Computed properties of TiV2Se6 (C2/m)

The starting structure is a calculated one from the Alexandria database (agm005689068).

Structure relaxed by rVV10 in our DFT code. Also run on that structure: the hybrid HSE06+D3(BJ) (our DFT code) and r2SCAN+D3(BJ) (GPAW).

Computing times, on virtual CPUs of a shared AMD EPYC server
Method | k-points | One run
rVV10 (our DFT code) | 8×4×8 | 74 s on 2 CPUs
r2SCAN+D3(BJ) (GPAW) | 8×4×8 | not given
HISS (our DFT code) | 5×2×5 | 1.7 min on 4 CPUs
HSE06+D3(BJ) (our DFT code) | 8×4×8 | 3.1 min on 16 CPUs
PBEsol+DMFT (w2dynamics) | 10×6×10 | not given
One run is the wall time to compute the 9-atom cell from scratch, at fixed geometry with those k-points, plus any analysis of its bands, orbitals and charges, which differs between methods. DMFT's k-points and times are for primitive cells, which can have fewer atoms, and one run covers its bands and all the iterations of its loop.

HSE06+D3(BJ) tends to make a metal's bands too wide and its moments too large, so a GGA is often nearer to measurement. Bulk TiV2Se6 was computed with parallel spins. At its relaxed geometry under rVV10, the lower of two antiparallel starts ends within 15 meV per magnetic atom, so the true order is left open. The geometry comes from the rVV10 functional, which tends to make lattice constants too large, by up to about 3%. A review of the runs doubts the spin moment per atom and formation energy from HSE06+D3(BJ) (our DFT code) and HISS (our DFT code), as the run may have ended in a false, metastable or unconverged electronic or spin state.

The crystal is monoclinic (C2/m). Its primitive cell in POSCAR format:
TiV2Se6
1.0
0 3.4591 0
-2.8246 0 6.9222
8.0773 -1.7296 0.4071
Ti V Se
1 2 6
Direct
0 0 0
0.3267 0.6576 0.6535
0.6733 0.3424 0.3465
0.1682 0.0903 0.3364
0.8318 0.9097 0.6636
0.1657 0.5836 0.3314
0.8343 0.4164 0.6686
0.4967 0.7461 0.9934
0.5033 0.2539 0.0066

Property | Method and value
Formation energy (eV/atom) | rVV10 gives −0.773
Spin moment per atom (μB) | rVV10 gives 0.23, HSE06+D3(BJ) gives 0.26, r2SCAN+D3(BJ) gives 0.26
Volume per atom (Å³) | rVV10 gives 21.93
Bulk modulus (GPa) | rVV10 gives 36

It has no band gap in rVV10, and the states at the Fermi level are mainly V d. It has none in HSE06+D3(BJ) either. r2SCAN-L in the program VASP has no result, as it failed a test of convergence. Dynamical mean-field theory (PBEsol+DMFT in w2dynamics; U = 3.7 eV and J = 0.57 eV on Ti d; U = 4.9 eV and J = 0.64 eV on V d; a static U of 3 eV on Se p) describes the paramagnet at 600 K. Such results depend on U and J, and some true Mott insulators stay metals. The paramagnet is a metal whose quasiparticles are damped, so its mass enhancement is rough. It has a mass enhancement of 1.7 and unscreened d moments of up to 0.8 μB.

At 0 K, rVV10 finds no imaginary vibration at the zone centre.